Relaxed structures: Ru2TiSn

Films of Ru2TiSn with (110) faces were cut to different thicknesses. Each has the bulk's composition, and bare surfaces. The in-plane lattice was held at the bulk's, and all atoms relaxed.

The (110) surface of Ru2TiSn (Fm-3m), 4.4 Å film, relaxed in r2SCAN (VASP):
8
Lattice="4.4263 0 0 0 6.2597 0 0 0 15.2" pbc="T T F"
Sn 2.213 0 6.196
Ru 0 1.552 6.651
Ti 2.213 3.13 6.695
Ru 0 4.708 6.651
Ti 0 0 8.505
Ru 2.213 1.578 8.549
Ru 2.213 4.682 8.549
Sn 0 3.13 9.004

The (110) surface of Ru2TiSn (Fm-3m), 4.4 Å film, relaxed in PBEsol (VASP):
8
Lattice="4.3992 0 0 0 6.2214 0 0 0 15.2" pbc="T T F"
Sn 2.2 0 6.188
Ru 0 1.541 6.666
Ti 2.2 3.111 6.694
Ru 0 4.68 6.666
Ti 0 0 8.506
Ru 2.2 1.57 8.534
Ru 2.2 4.652 8.534
Sn 0 3.111 9.012

The (110) surface of Ru2TiSn (Fm-3m), 6.6 Å film, relaxed in r2SCAN (VASP):
12
Lattice="4.4263 0 0 0 6.2597 0 0 0 17.4" pbc="T T F"
Sn 2.213 0 6.227
Ru 0 1.524 6.616
Ti 2.213 3.13 6.634
Ru 0 4.735 6.616
Ti 0 0 8.7
Ru 2.213 1.537 8.7
Sn 0 3.13 8.7
Ru 2.213 4.723 8.7
Ru 0 1.524 10.784
Ti 2.213 3.13 10.766
Ru 0 4.735 10.784
Sn 2.213 0 11.173

The (110) surface of Ru2TiSn (Fm-3m), 6.6 Å film, relaxed in PBEsol (VASP):
12
Lattice="4.3992 0 0 0 6.2214 0 0 0 17.4" pbc="T T F"
Sn 2.2 0 6.228
Ru 0 1.508 6.632
Ti 2.2 3.111 6.649
Ru 0 4.714 6.632
Ti 0 0 8.7
Ru 2.2 1.523 8.7
Sn 0 3.111 8.7
Ru 2.2 4.699 8.7
Ru 0 1.508 10.768
Ti 2.2 3.111 10.751
Ru 0 4.714 10.768
Sn 2.2 0 11.172

The (110) surface of Ru2TiSn (Fm-3m), 8.8 Å film, relaxed in r2SCAN (VASP):
16
Lattice="4.4263 0 0 0 6.2597 0 0 0 19.5999" pbc="T T F"
Sn 2.213 0 6.223
Ru 0 1.525 6.617
Ti 2.213 3.13 6.609
Ru 0 4.734 6.617
Ti 0 0 8.645
Ru 2.213 1.559 8.651
Sn 0 3.13 8.739
Ru 2.213 4.701 8.651
Sn 2.213 0 10.861
Ru 0 1.571 10.949
Ru 0 4.689 10.949
Ti 2.213 3.13 10.955
Ti 0 0 12.991
Ru 2.213 1.604 12.983
Ru 2.213 4.655 12.983
Sn 0 3.13 13.377

The (110) surface of Ru2TiSn (Fm-3m), 8.8 Å film, relaxed in PBEsol (VASP):
16
Lattice="4.3992 0 0 0 6.2214 0 0 0 19.5999" pbc="T T F"
Sn 2.2 0 6.229
Ru 0 1.51 6.644
Ti 2.2 3.111 6.623
Ru 0 4.711 6.644
Ru 2.2 1.549 8.65
Ru 2.2 4.672 8.65
Ti 0 0 8.654
Sn 0 3.111 8.753
Sn 2.2 0 10.847
Ti 2.2 3.111 10.946
Ru 0 1.562 10.95
Ru 0 4.66 10.95
Ti 0 0 12.977
Ru 2.2 1.601 12.956
Ru 2.2 4.621 12.956
Sn 0 3.111 13.371
